Orthorhombic BaLaNO from first principles

The starting structure is a calculated one from the Open Quantum Materials Database.

We optimised the atoms and lattice with plane-wave HSE06 in our DFT code, keeping the symmetry. For comparison we relaxed it with r2SCAN (our DFT code), the hybrid HISS+SOC (our DFT code) and r2SCAN+D4 (our DFT code).

Computing times, on virtual CPUs of a shared AMD EPYC server
Method | k-points | One run
HSE06 (our DFT code) | 6×3×4 | 71 s on 2 CPUs
HSE06 (VASP) | 3×2×2 | not given
r2SCAN (our DFT code) | 6×3×4 | 54 s on 1 CPU
r2SCAN+D4 (our DFT code) | 6×3×4 | 25 s on 1 CPU
HISS+SOC (our DFT code) | 3×2×2 | 4.2 min on 1 CPU
G0W0@HSE06 (VASP) | 2×1×2 | not given
evGW0@PBEsol (VASP) | 2×1×2 | not given
One run is the wall time to compute the 8-atom cell from scratch, at fixed geometry with those k-points, plus any analysis of its bands, orbitals and charges, which differs between methods. Semilocal runs correct the energies, forces and stresses of HSE06 (VASP) and HISS+SOC (our DFT code) for a coarse k-mesh, and a single run's time leaves them out.

HISS is a doubly range-separated hybrid on PBE, with exact exchange only at middle range.

The crystal is orthorhombic (Pmc21). Its primitive cell in extended XYZ format, in Å:
8
Lattice="-4.2552 0 0 0 7.3719 0 0 0 -6.0495" pbc="T T T"
N -2.128 2.644 -5.349
N -2.128 4.728 -2.324
O 0 1.402 -2.628
O 0 5.97 -5.653
Ba 0 1.279 -6
Ba 0 6.093 -2.975
La -2.128 2.507 -3.009
La -2.128 4.865 -6.034

Ba has 2 N at 2.61 and 2 O at 2.68 to 2.70 Å; La has 2 N at 2.32 to 2.34 and 2 O at 2.43 Å.

Property | Method and value
Formation energy (eV/atom) | HSE06 gives −1.900, r2SCAN gives −2.062, r2SCAN+D4 gives −2.105
Mean static permittivity | r2SCAN+D4 gives 15.1
Bulk modulus (GPa) | HISS+SOC gives 50
Mean electronic permittivity | r2SCAN+D4 gives 5.17
Shear modulus (GPa) | HISS+SOC gives 12

The machine-learned potential MACE-MPA-0+D3(BJ) has no result, as it relaxes the crystal to another structure.

At 0 K, PBEsol in our DFT code finds no imaginary vibration at the zone centre.